Ag10SbPS8 (Cm)

Ag10SbPS8 was modelled from Ag5SbS4 (Cmc21) by replacing 50% of the Sb by P in an ordered pattern.

r2SCAN: meta-GGA DFT (our DFT code), gave the structure
HSE06+D3(BJ)-ATM: hybrid DFT (our DFT code), at the r2SCAN geometry
PBEsol: plane-wave DFT (our DFT code), relaxed for itself

Computing times, on virtual CPUs of a shared Intel Xeon (Granite Rapids) server
Method | k-points | One run
r2SCAN (our DFT code) | 3×3×3 | 3.8 min on 2 CPUs
r2SCAN (VASP) | 3×3×3 | not given
PBEsol (our DFT code) | 3×3×3 | 4.1 min on 1 CPU
SCAN (VASP) | 3×3×3 | not given
HSE06+D3(BJ)-ATM (our DFT code) | 2×2×2 | 3.6 min on 4 CPUs
One run is the wall time to compute the 20-atom cell from scratch, at fixed geometry with those k-points, plus any analysis of its bands, orbitals and charges, which differs between methods.

The formation energy's elemental references include orthorhombic P and the S8 molecule.

Property | r2SCAN | HSE06+D3(BJ)-ATM | PBEsol
Band gap (eV) | 1.11 | 1.68 | 0.70
Formation energy (eV/atom) | −0.178 | n/a | −0.094
Volume per atom (Å³) | 20.80 | n/a | 19.59
Harmonic-mean electron mass (m_e) | 0.312 | n/a | 0.288

In r2SCAN the gap is direct; the valence edge is mainly S p and Ag d. The machine-learned potential SevenNet-0 disagrees on the volume per atom, giving 22.55 Å³.

At 0 K, the machine-learned potential SevenNet-0 finds no imaginary vibration in a supercell of 80 atoms.

The crystal is monoclinic (Cm). Its primitive cell in extended XYZ format, in Å:
20
Lattice="3.8315 -6.1029 0.0431 3.8315 6.1029 -0.0431 0 -0.0631 8.8966" pbc="T T T"
S 5.467 2.707 6.797
S 2.04 -2.879 2.46
S 3.831 -0.135 6.241
S 3.831 0.194 1.807
S 3.831 5.766 4.624
S 3.831 -5.792 0.173
S 2.195 2.707 6.797
S 5.623 -2.879 2.46
Ag 1.474 -0.787 7.276
Ag 5.26 -1.565 4.584
Ag 5.267 1.51 0.111
Ag 2.403 -1.565 4.584
Ag 6.189 -0.787 7.276
Ag 1.504 0.706 2.952
Ag 3.831 -4.212 5.84
Ag 3.831 4.427 1.526
Ag 2.396 1.51 0.111
Ag 6.158 0.706 2.952
P 3.831 1.967 5.63
Sb 3.831 -2.131 0.983